Th2Co3Au (P-6m2)

Th2Co3Au was built from ThNi2 (P6/mmm) by replacing Ni by Au, then replacing 75% of the Au by Co in an ordered pattern.

We optimised the atoms and lattice with plane-wave r2SCAN in our DFT code, keeping the symmetry. For comparison we relaxed it with PBEsol (our DFT code) and the machine-learned potential PET-OMat-S.

Computing times, on virtual CPUs of a shared Intel Xeon (Granite Rapids) server
Method | k-points | One run
r2SCAN (our DFT code) | 9×9×5 | 2.7 min on 4 CPUs
r2SCAN (VASP) | 9×9×5 | not given
PBEsol (our DFT code) | 9×9×5 | 2.4 min on 2 CPUs
PET-OMat-S | n/a | under 1 s on 1 CPU
One run is the wall time to compute the 6-atom cell from scratch, at fixed geometry with those k-points, plus any analysis of its bands, orbitals and charges, which differs between methods.

The cell's proportions changed by 35% as it relaxed. A machine-learned potential finds that this structure, once disturbed, distorts and gains at least 44 meV per atom. r2SCAN tends to overstate a metal's moments. The density of states is a broadened average over interpolated bands, and can be 20% or more from the value at the Fermi level itself. The spins were started parallel, and another order may lie lower.

The crystal is hexagonal (P-6m2). Its primitive cell in fractional coordinates:
a, b, c = 4.199, 4.199, 7.903 Å; α, β, γ = 90°, 90°, 120°
Co 0.3333 0.6667 0.25
Co 0.3333 0.6667 0.75
Co 0.6667 0.3333 0.25
Au 0.6667 0.3333 0.75
Th 0 0 0.0098
Th 0 0 0.4902

At 0 K, PET-OMat-S finds almost no stiffness against one strain.

Property | Method and value
Formation energy (eV/atom) | r2SCAN gives −0.140, PBEsol gives −0.205, PET-OMat-S gives −0.251
Spin moment per atom (μB) | r2SCAN gives 0.60, PBEsol gives 0.12
Volume per atom (Å³) | r2SCAN gives 20.11, PBEsol gives 18.94, PET-OMat-S gives 19.72
Density of states within 0.4 eV of E_F (states/eV per atom) | r2SCAN gives 0.99, PBEsol gives 1.14

It has no band gap in r2SCAN.